Relaxed structures: Fe2Pd6Au

In Fe2Pd6Au, the spins of the Fe atoms were started parallel, alternating in sign from one plane of Fe to the next, or absent. Indices refer to the conventional cell of the ordered crystal (Fmmm). On the tetragonal axes of the simpler crystal in which Fe and Au aren't told apart, (010) is of the type {001}, (100) is of the type {110} and (110) is of the type {112}. The atoms, the lattice and the sizes of the moments relaxed in each state.

Fe2Pd6Au (Fmmm), spins ferromagnetic, relaxed in PBEsol (VASP):
{"group": "Fmmm", "cell": {"a": 3.879, "b": 11.374, "c": 11.641}, "sites": [["Au", "4a", 0, 0, 0], ["Fe", "8i", 0, 0, 0.3306], ["Pd", "8h", 0, 0.1662, 0.5], ["Pd", "16m", 0, 0.1605, 0.1704]]}

Fe2Pd6Au (Fmmm), spins alternating (010) planes, relaxed in PBEsol (VASP):
{"group": "Fmmm", "cell": {"a": 3.871, "b": 11.4, "c": 11.638}, "sites": [["Au", "4a", 0, 0, 0], ["Fe", "8i", 0, 0, 0.3299], ["Pd", "8h", 0, 0.1658, 0.5], ["Pd", "16m", 0, 0.1608, 0.1699]]}

Fe2Pd6Au (Fmmm), spins alternating (100) planes, relaxed in PBEsol (VASP):
{"group": "Fmmm", "cell": {"a": 3.922, "b": 11.142, "c": 11.795}, "sites": [["Au", "4a", 0, 0, 0], ["Fe", "8i", 0, 0, 0.3351], ["Pd", "8h", 0, 0.1658, 0.5], ["Pd", "16m", 0, 0.1591, 0.1711]]}

Fe2Pd6Au (Fmmm), spins alternating (110) planes, relaxed in PBEsol (VASP):
{"group": "Fmmm", "cell": {"a": 3.937, "b": 11.127, "c": 11.763}, "sites": [["Au", "4a", 0, 0, 0], ["Fe", "8i", 0, 0, 0.3357], ["Pd", "8h", 0, 0.166, 0.5], ["Pd", "16m", 0, 0.1589, 0.1714]]}

Fe2Pd6Au (Fmmm), no spin, relaxed in PBEsol (VASP):
{"group": "Fmmm", "cell": {"a": 3.703, "b": 11.64, "c": 11.65}, "sites": [["Au", "4a", 0, 0, 0], ["Fe", "8i", 0, 0, 0.3115], ["Pd", "8h", 0, 0.1654, 0.5], ["Pd", "16m", 0, 0.1616, 0.1685]]}
